Mg3Zn2Cd3S8 (Pm)

Mg3Zn2Cd3S8 was modelled from Mg3Zn5S8 (Pm; itself made from ZnS by substitution) by replacing 60% of the Zn by Cd in an ordered pattern.

LDA: plane-wave DFT (VASP), gave the structure
HSE06: hybrid DFT (VASP), at the LDA geometry
PET-OMAD-S+D3(BJ): machine-learned potential, relaxed for itself

Computing times, on virtual CPUs of a shared server
Method | k-points | One run
LDA (VASP) | 4×7×2 | 3.5 min on 2 CPUs
r2SCAN (VASP) | 4×7×2 | 7.3 min on 4 CPUs
HSE06 (VASP) | 2×4×1 | 5.4 min on 4 CPUs
PET-OMAD-S+D3(BJ) | n/a | under 1 s on 1 CPU
One run is the wall time to compute the 16-atom cell from scratch, at fixed geometry with those k-points, plus any analysis of its bands, orbitals and charges, which differs between methods.

The formation energy's elemental references include the S8 molecule.

The crystal is monoclinic, Pm (No. 6), with a = 6.867 Å, b = 3.950 Å, c = 12.870 Å, β = 90.0°. Its sites are Mg 1a (0.001, 0, 0.4984), 1a (0.999, 0, 0.9973), 1b (0.501, 1/2, 0.9997); S 1b (0.168, 1/2, 0.9430), 1a (0.327, 0, 0.4286), 1a (0.981, 0, 0.6865), 1a (0.018, 0, 0.1844), 1a (0.667, 0, 0.9344), 1b (0.840, 1/2, 0.4396), 1b (0.517, 1/2, 0.6967), 1b (0.483, 1/2, 0.1897); Cd 1b (0.167, 1/2, 0.7505), 1b (0.831, 1/2, 0.2471), 1b (0.500, 1/2, 0.5019); Zn 1a (0.333, 0, 0.2484), 1a (0.668, 0, 0.7538).

Property | LDA | HSE06 | PET-OMAD-S+D3(BJ)
Band gap (eV) | 1.82 | 3.18 | n/a
Formation energy (eV/atom) | −1.033 | n/a | −1.017
Volume per atom (Å³) | 21.82 | n/a | 21.80
Bulk modulus (GPa) | n/a | n/a | 66

In LDA the gap is direct; the valence edge is mainly S p; the conduction edge is mainly S s and Zn s.

At 0 K, PET-OMAD-S+D3(BJ) finds no imaginary vibration in a supercell of 64 atoms. Its LDA energy of mixing from Mg3Zn5S8 and Mg3Cd5S8 in the Pm structure is +6 meV/atom.